Relaxed structures: SrGaSiH

Biaxial strain was applied to SrGaSiH in the (0001) plane. Positive strain is tensile. The atoms and the rest of the lattice relaxed, so that the only stress is the imposed one.

SrGaSiH (P3m1), relaxed in r2SCAN+D3(BJ) (GPAW):
{"group": "P3m1", "cell": {"a": 4.161, "c": 4.933}, "sites": [["Ga", "1a", 0, 0, 0.5477], ["H", "1a", 0, 0, 0.9065], ["Si", "1c", "2/3", "1/3", 0.4452], ["Sr", "1b", "1/3", "2/3", 0.9975]]}

SrGaSiH (P3m1), -2% biaxial strain in the (0001) plane, relaxed in PBEsol (Quantum ESPRESSO) (doubtful):
{"group": "P3m1", "cell": {"a": 4.066, "c": 4.915}, "sites": [["Ga", "1a", 0, 0, 0.5484], ["H", "1a", 0, 0, 0.9069], ["Si", "1c", "2/3", "1/3", 0.4446], ["Sr", "1b", "1/3", "2/3", 0.9971]]}

SrGaSiH (P3m1), -2% biaxial strain in the (0001) plane, relaxed in PBE (GPAW):
{"group": "P3m1", "cell": {"a": 4.125, "c": 5.07}, "sites": [["Ga", "1a", 0, 0, 0.5489], ["H", "1a", 0, 0, 0.9073], ["Si", "1c", "2/3", "1/3", 0.4426], ["Sr", "1b", "1/3", "2/3", 0.9982]]}

SrGaSiH (P3m1), -2% biaxial strain in the (0001) plane, relaxed in r2SCAN+D3(BJ) (GPAW):
{"group": "P3m1", "cell": {"a": 4.078, "c": 4.999}, "sites": [["Ga", "1a", 0, 0, 0.5492], ["H", "1a", 0, 0, 0.9046], ["Si", "1c", "2/3", "1/3", 0.4451], ["Sr", "1b", "1/3", "2/3", 0.998]]}

SrGaSiH (P3m1), -1% biaxial strain in the (0001) plane, relaxed in PBEsol (Quantum ESPRESSO) (doubtful):
{"group": "P3m1", "cell": {"a": 4.108, "c": 4.878}, "sites": [["Ga", "1a", 0, 0, 0.5474], ["H", "1a", 0, 0, 0.9082], ["Si", "1c", "2/3", "1/3", 0.4446], ["Sr", "1b", "1/3", "2/3", 0.9967]]}

SrGaSiH (P3m1), -1% biaxial strain in the (0001) plane, relaxed in PBE (GPAW):
{"group": "P3m1", "cell": {"a": 4.167, "c": 5.035}, "sites": [["Ga", "1a", 0, 0, 0.5481], ["H", "1a", 0, 0, 0.9084], ["Si", "1c", "2/3", "1/3", 0.4427], ["Sr", "1b", "1/3", "2/3", 0.9978]]}

SrGaSiH (P3m1), -1% biaxial strain in the (0001) plane, relaxed in r2SCAN+D3(BJ) (GPAW):
{"group": "P3m1", "cell": {"a": 4.119, "c": 4.966}, "sites": [["Ga", "1a", 0, 0, 0.5483], ["H", "1a", 0, 0, 0.9055], ["Si", "1c", "2/3", "1/3", 0.4453], ["Sr", "1b", "1/3", "2/3", 0.9978]]}

SrGaSiH (P3m1), +1% biaxial strain in the (0001) plane, relaxed in PBEsol (Quantum ESPRESSO) (doubtful):
{"group": "P3m1", "cell": {"a": 4.191, "c": 4.796}, "sites": [["Ga", "1a", 0, 0, 0.5456], ["H", "1a", 0, 0, 0.9112], ["Si", "1c", "2/3", "1/3", 0.444], ["Sr", "1b", "1/3", "2/3", 0.9961]]}

SrGaSiH (P3m1), +1% biaxial strain in the (0001) plane, relaxed in PBE (GPAW):
{"group": "P3m1", "cell": {"a": 4.251, "c": 4.967}, "sites": [["Ga", "1a", 0, 0, 0.5468], ["H", "1a", 0, 0, 0.9104], ["Si", "1c", "2/3", "1/3", 0.4423], ["Sr", "1b", "1/3", "2/3", 0.9974]]}

SrGaSiH (P3m1), +1% biaxial strain in the (0001) plane, relaxed in r2SCAN+D3(BJ) (GPAW):
{"group": "P3m1", "cell": {"a": 4.202, "c": 4.901}, "sites": [["Ga", "1a", 0, 0, 0.5472], ["H", "1a", 0, 0, 0.9075], ["Si", "1c", "2/3", "1/3", 0.445], ["Sr", "1b", "1/3", "2/3", 0.9972]]}

SrGaSiH (P3m1), +2% biaxial strain in the (0001) plane, relaxed in PBEsol (Quantum ESPRESSO) (doubtful):
{"group": "P3m1", "cell": {"a": 4.232, "c": 4.756}, "sites": [["Ga", "1a", 0, 0, 0.5447], ["H", "1a", 0, 0, 0.9129], ["Si", "1c", "2/3", "1/3", 0.4435], ["Sr", "1b", "1/3", "2/3", 0.9959]]}

SrGaSiH (P3m1), +2% biaxial strain in the (0001) plane, relaxed in PBE (GPAW):
{"group": "P3m1", "cell": {"a": 4.293, "c": 4.933}, "sites": [["Ga", "1a", 0, 0, 0.5463], ["H", "1a", 0, 0, 0.9114], ["Si", "1c", "2/3", "1/3", 0.4419], ["Sr", "1b", "1/3", "2/3", 0.9973]]}

SrGaSiH (P3m1), +2% biaxial strain in the (0001) plane, relaxed in r2SCAN+D3(BJ) (GPAW):
{"group": "P3m1", "cell": {"a": 4.244, "c": 4.87}, "sites": [["Ga", "1a", 0, 0, 0.5467], ["H", "1a", 0, 0, 0.9085], ["Si", "1c", "2/3", "1/3", 0.4446], ["Sr", "1b", "1/3", "2/3", 0.9971]]}

SrGaSiH (P3m1), +2% biaxial strain in the (0001) plane, other dimensions held, relaxed in PBEsol (Quantum ESPRESSO) (doubtful):
{"group": "P3m1", "cell": {"a": 4.232, "c": 4.84}, "sites": [["Ga", "1a", 0, 0, 0.5465], ["H", "1a", 0, 0, 0.9092], ["Si", "1c", "2/3", "1/3", 0.4442], ["Sr", "1b", "1/3", "2/3", 0.997]]}

SrGaSiH (P3m1), +2% biaxial strain in the (0001) plane, other dimensions held, relaxed in PBE (GPAW):
{"group": "P3m1", "cell": {"a": 4.293, "c": 5.003}, "sites": [["Ga", "1a", 0, 0, 0.5475], ["H", "1a", 0, 0, 0.9087], ["Si", "1c", "2/3", "1/3", 0.4425], ["Sr", "1b", "1/3", "2/3", 0.9983]]}

SrGaSiH (P3m1), +2% biaxial strain in the (0001) plane, other dimensions held, relaxed in r2SCAN+D3(BJ) (GPAW):
{"group": "P3m1", "cell": {"a": 4.244, "c": 4.933}, "sites": [["Ga", "1a", 0, 0, 0.5478], ["H", "1a", 0, 0, 0.906], ["Si", "1c", "2/3", "1/3", 0.4451], ["Sr", "1b", "1/3", "2/3", 0.998]]}
